Monoclinic Cs5K3S2Se2 from first principles

Cs5K3S2Se2 was derived from Cs4SSe (R-3m) by replacing 37.5% of the Cs by K in an ordered pattern.

Method
The geometry is from r2SCAN (500 eV cutoff) under symmetry constraints. Single-point runs followed with the hybrid HSE06. Values from PBEsol follow a separate relaxation.

Computing times, on virtual CPUs of a shared Intel Xeon server
Method | k-points | One run
r2SCAN | 5×3×5 | 3.2 min on 2 CPUs
PBEsol | 5×3×5 | 3.5 min on 1 CPU
HSE06 | 3×2×3 | 2.2 min on 2 CPUs
RS-DDH | 3×2×3 | 3.2 min on 2 CPUs
One run is the wall time to compute the 12-atom cell from scratch, at fixed geometry with those k-points, plus any analysis of its bands, orbitals and charges, which differs between methods. One run of RS-DDH leaves out the run for its permittivity.

The formation energy's elemental references include the S8 molecule.

Properties
Method | Band gap (eV) | Formation energy (eV/atom) | Volume per atom (Å³) | Mean static permittivity
r2SCAN | 2.28 | −1.242 | 43.61 | 6.7
HSE06 | 2.78 | n/a | n/a | n/a
PBEsol | 1.94 | −1.064 | 41.60 | 7.1

In r2SCAN the gap is indirect; the valence edge is mainly S p and Se p. The hybrid RS-DDH in a DFT program disagrees on the band gap, giving 3.81 eV.

Stability
At 0 K, r2SCAN finds no imaginary vibration at the zone centre. Its r2SCAN energy of mixing from Cs4SSe and K4SSe in the R-3m structure is +31 meV/atom.

Structure
data_Cs5K3S2Se2
_symmetry_space_group_name_H-M 'Cm'
_symmetry_Int_Tables_number 8
_cell_length_a 18.882
_cell_length_b 5.709
_cell_length_c 9.858
_cell_angle_alpha 90
_cell_angle_beta 99.97
_cell_angle_gamma 90
loop_
_atom_site_label
_atom_site_fract_x
_atom_site_fract_y
_atom_site_fract_z
S1 0.2474 0 0.7582
S2 0.7461 0 0.2384
Se1 0.997 0 0.9997
Se2 0.5088 0 0.5015
Cs1 0.1865 0 0.0622
Cs2 0.6958 0 0.5665
K1 0.8062 0 0.9411
Cs3 0.3092 0 0.4319
K2 0.0688 0 0.6906
K3 0.5665 0 0.1869
Cs4 0.9349 0 0.3136
Cs5 0.4327 0 0.8094